Crystal record: PdNiCuIn2 (P3m1)

The starting structure is that of Ni2In3 (P-3m1), with 1/2 of the Ni replaced by Pd and 1/3 of the In replaced by Cu in one ordered arrangement.

Method
Structure relaxed by r2SCAN in our DFT code. Also run on that structure: the hybrid HSE06 (our DFT code). Relaxed separately: PBEsol (our DFT code).

Computing times, on virtual CPUs of a shared AMD EPYC server
Method | k-points | One run
r2SCAN (our DFT code) | 9×9×7 | 62 s on 1 CPU
r2SCAN (VASP) | 9×9×7 | not given
PBEsol (our DFT code) | 9×9×7 | 40 s on 1 CPU
r2SCAN (our DFT code, second run) | 9×9×7 | 46 s on 1 CPU
TM (VASP) | 9×9×7 | not given
HSE06 (our DFT code) | 9×9×7 | 2.3 min on 6 CPUs
One run is the wall time to compute the 5-atom cell from scratch, at fixed geometry with those k-points, plus any analysis of its bands, orbitals and charges, which differs between methods.

The properties listed below are for a state with no moment on Ni. HSE06 tends to make a metal's bands too wide and its moments too large, so a GGA is often nearer to measurement. The density of states is a broadened average over interpolated bands, and can be 20% or more from the value at the Fermi level itself.

Structure
data_PdNiCuIn2
_symmetry_space_group_name_H-M 'P3m1'
_symmetry_Int_Tables_number 156
_cell_length_a 4.314
_cell_length_b 4.314
_cell_length_c 5.232
_cell_angle_alpha 90
_cell_angle_beta 90
_cell_angle_gamma 120
loop_
_atom_site_label
_atom_site_fract_x
_atom_site_fract_y
_atom_site_fract_z
Ni1 0.3333 0.6667 0.8814
Cu1 0 0 0.6579
Pd1 0 0 0.1533
In1 0.3333 0.6667 0.394
In2 0.6667 0.3333 0.9134

Properties
Property | Method and value
Formation energy (eV/atom) | r2SCAN gives −0.229, PBEsol gives −0.207
Volume per atom (Å³) | r2SCAN gives 16.86, PBEsol gives 16.58
Bulk modulus (GPa) | PBEsol gives 121
Density of states at E_F (states/eV per atom) | r2SCAN gives 0.52, HSE06 gives 0.41, PBEsol gives 0.54
Shear modulus (GPa) | PBEsol gives 33
Debye temperature from elasticity (K) | PBEsol gives 248

It has no band gap in r2SCAN. It has none in HSE06 either.

Stability
At 0 K, PBEsol finds no imaginary vibration at the zone centre.